Relaxed structures: Ca2TlIO6

In Ca2TlIO6, every Tl atom was replaced by Sc, Ga, In or Bi. Each began in the structure of Ca2TlIO6, and the atoms and the lattice relaxed within its symmetry.

Ca2TlIO6 (R3), relaxed in HSE06 (our DFT code):
{"group": "R3", "cell": {"a": 5.789, "c": 16.1}, "sites": [["Ca", "3a", 0, 0, 0.2641], ["Ca", "3a", 0, 0, 0.7903], ["I", "3a", 0, 0, 0.4622], ["O", "9b", 0.0483, 0.7711, 0.3893], ["O", "9b", 0.0728, 0.3827, 0.1909], ["Tl", "3a", 0, 0, 0.0024]]}

Ca2TlIO6 (R3), relaxed in GAM (VASP):
{"group": "R3", "cell": {"a": 5.875, "c": 16.223}, "sites": [["Ca", "3a", 0, 0, 0.2633], ["Ca", "3a", 0, 0, 0.7879], ["I", "3a", 0, 0, 0.463], ["O", "9b", 0.048, 0.7719, 0.3895], ["O", "9b", 0.0713, 0.384, 0.192], ["Tl", "3a", 0, 0, 0.0009]]}

Ca2TlIO6 (R3), relaxed in LC-ωPBE (our DFT code):
{"group": "R3", "cell": {"a": 5.766, "c": 16.115}, "sites": [["Ca", "3a", 0, 0, 0.2079], ["Ca", "3a", 0, 0, 0.7359], ["I", "3a", 0, 0, 0.5385], ["O", "9b", 0.028, 0.2844, 0.477], ["O", "9b", 0.1062, 0.717, 0.2771], ["Tl", "3a", 0, 0, 0.9959]]}

Ca2TlIO6 (R3), relaxed in AM05 (SIESTA):
{"group": "R3", "cell": {"a": 5.851, "c": 15.967}, "sites": [["Ca", "3a", 0, 0, 0.2143], ["Ca", "3a", 0, 0, 0.7355], ["I", "3a", 0, 0, 0.5353], ["O", "9b", 0.0041, 0.2856, 0.4708], ["O", "9b", 0.095, 0.7084, 0.2806], ["Tl", "3a", 0, 0, 0.001]]}

Ca2ScIO6 (R3), relaxed in PBEsol (our DFT code):
{"group": "R3", "cell": {"a": 5.645, "c": 14.2}, "sites": [["Ca", "3a", 0, 0, 0.253], ["Ca", "3a", 0, 0, 0.7553], ["I", "3a", 0, 0, 0.4765], ["O", "9b", 0.0731, 0.3527, 0.5488], ["O", "9b", 0.0754, 0.7238, 0.0498], ["Sc", "3a", 0, 0, 0.979]]}

Ca2ScIO6 (R3), relaxed in r2SCAN (our DFT code):
{"group": "R3", "cell": {"a": 5.709, "c": 14.035}, "sites": [["Ca", "3a", 0, 0, 0.2457], ["Ca", "3a", 0, 0, 0.7523], ["I", "3a", 0, 0, 0.5255], ["O", "9b", 0.0274, 0.6081, 0.2801], ["O", "9b", 0.0296, 0.4068, 0.7839], ["Sc", "3a", 0, 0, 0.0251]]}

Ca2ScIO6 (R3), relaxed in LC-ωPBE (our DFT code):
{"group": "R3", "cell": {"a": 5.749, "c": 13.818}, "sites": [["Ca", "3a", 0, 0, 0.2422], ["Ca", "3a", 0, 0, 0.7532], ["I", "3a", 0, 0, 0.4728], ["O", "9b", 0.0734, 0.3722, 0.5495], ["O", "9b", 0.0983, 0.7249, 0.0577], ["Sc", "3a", 0, 0, 0.9699]]}

Ca2GaIO6 (R3), relaxed in PBEsol (our DFT code):
{"group": "R3", "cell": {"a": 5.606, "c": 16.024}, "sites": [["Ca", "3a", 0, 0, 0.2746], ["Ca", "3a", 0, 0, 0.7668], ["Ga", "3a", 0, 0, 0.0264], ["I", "3a", 0, 0, 0.48], ["O", "9b", 0.0008, 0.636, 0.7034], ["O", "9b", 0.0221, 0.3845, 0.2005]]}

Ca2GaIO6 (R3), relaxed in r2SCAN (our DFT code):
{"group": "R3", "cell": {"a": 5.629, "c": 16.205}, "sites": [["Ca", "3a", 0, 0, 0.2345], ["Ca", "3a", 0, 0, 0.7229], ["Ga", "3a", 0, 0, 0.9738], ["I", "3a", 0, 0, 0.5181], ["O", "9b", 0.0316, 0.6928, 0.6309], ["O", "9b", 0.054, 0.36, 0.1328]]}

Ca2GaIO6 (R3), relaxed in LC-ωPBE (our DFT code):
{"group": "R3", "cell": {"a": 5.642, "c": 16.348}, "sites": [["Ca", "3a", 0, 0, 0.2796], ["Ca", "3a", 0, 0, 0.7637], ["Ga", "3a", 0, 0, 0.0289], ["I", "3a", 0, 0, 0.4821], ["O", "9b", 0.0089, 0.642, 0.7028], ["O", "9b", 0.0224, 0.2977, 0.5323]]}

Ca2InIO6 (R3), relaxed in PBEsol (our DFT code):
{"group": "R3", "cell": {"a": 5.717, "c": 16.108}, "sites": [["Ca", "3a", 0, 0, 0.2089], ["Ca", "3a", 0, 0, 0.7357], ["I", "3a", 0, 0, 0.537], ["In", "3a", 0, 0, 0.997], ["O", "9b", 0.0125, 0.2859, 0.4749], ["O", "9b", 0.081, 0.6915, 0.2791]]}

Ca2InIO6 (R3), relaxed in r2SCAN (our DFT code):
{"group": "R3", "cell": {"a": 5.709, "c": 16.357}, "sites": [["Ca", "3a", 0, 0, 0.2648], ["Ca", "3a", 0, 0, 0.7957], ["I", "3a", 0, 0, 0.4612], ["In", "3a", 0, 0, 0.0064], ["O", "9b", 0.0336, 0.7539, 0.3885], ["O", "9b", 0.0699, 0.3772, 0.1887]]}

Ca2InIO6 (R3), relaxed in LC-ωPBE (our DFT code):
{"group": "R3", "cell": {"a": 5.686, "c": 16.447}, "sites": [["Ca", "3a", 0, 0, 0.2019], ["Ca", "3a", 0, 0, 0.7356], ["I", "3a", 0, 0, 0.54], ["In", "3a", 0, 0, 0.9916], ["O", "9b", 0.0327, 0.2889, 0.4802], ["O", "9b", 0.0925, 0.7045, 0.2769]]}

Ca2BiIO6 (R3), relaxed in PBEsol (our DFT code):
{"group": "R3", "cell": {"a": 5.735, "c": 16.159}, "sites": [["Bi", "3a", 0, 0, 0.9893], ["Ca", "3a", 0, 0, 0.2735], ["Ca", "3a", 0, 0, 0.7714], ["I", "3a", 0, 0, 0.479], ["O", "9b", 0.0237, 0.3058, 0.537], ["O", "9b", 0.0385, 0.6804, 0.0451]]}

Ca2BiIO6 (R3), relaxed in r2SCAN (our DFT code):
{"group": "R3", "cell": {"a": 5.757, "c": 16.538}, "sites": [["Bi", "3a", 0, 0, 0.9899], ["Ca", "3a", 0, 0, 0.2784], ["Ca", "3a", 0, 0, 0.7708], ["I", "3a", 0, 0, 0.4813], ["O", "9b", 0.0137, 0.2938, 0.5359], ["O", "9b", 0.0303, 0.6819, 0.0438]]}

Ca2BiIO6 (R3), relaxed in GAM (VASP):
{"group": "R3", "cell": {"a": 5.847, "c": 16.918}, "sites": [["Bi", "3a", 0, 0, 0.0088], ["Ca", "3a", 0, 0, 0.233], ["Ca", "3a", 0, 0, 0.7188], ["I", "3a", 0, 0, 0.5155], ["O", "9b", 0.0138, 0.6964, 0.624], ["O", "9b", 0.0552, 0.3756, 0.1307]]}

Ca2BiIO6 (R3), relaxed in LC-ωPBE (our DFT code):
{"group": "R3", "cell": {"a": 5.773, "c": 16.613}, "sites": [["Bi", "3a", 0, 0, 0.0101], ["Ca", "3a", 0, 0, 0.2319], ["Ca", "3a", 0, 0, 0.7181], ["I", "3a", 0, 0, 0.517], ["O", "9b", 0.0041, 0.6438, 0.2896], ["O", "9b", 0.0581, 0.3851, 0.1315]]}

Ca2BiIO6 (R3), relaxed in AM05 (SIESTA) (doubtful: it relaxed to a cell whose proportions differ from the given one's by over 8%):
{"group": "R3", "cell": {"a": 5.937, "c": 14.912}, "sites": [["Bi", "3a", 0, 0, 0.0215], ["Ca", "3a", 0, 0, 0.2341], ["Ca", "3a", 0, 0, 0.7425], ["I", "3a", 0, 0, 0.5272], ["O", "9b", 0.0014, 0.7355, 0.6149], ["O", "9b", 0.0203, 0.3032, 0.1234]]}
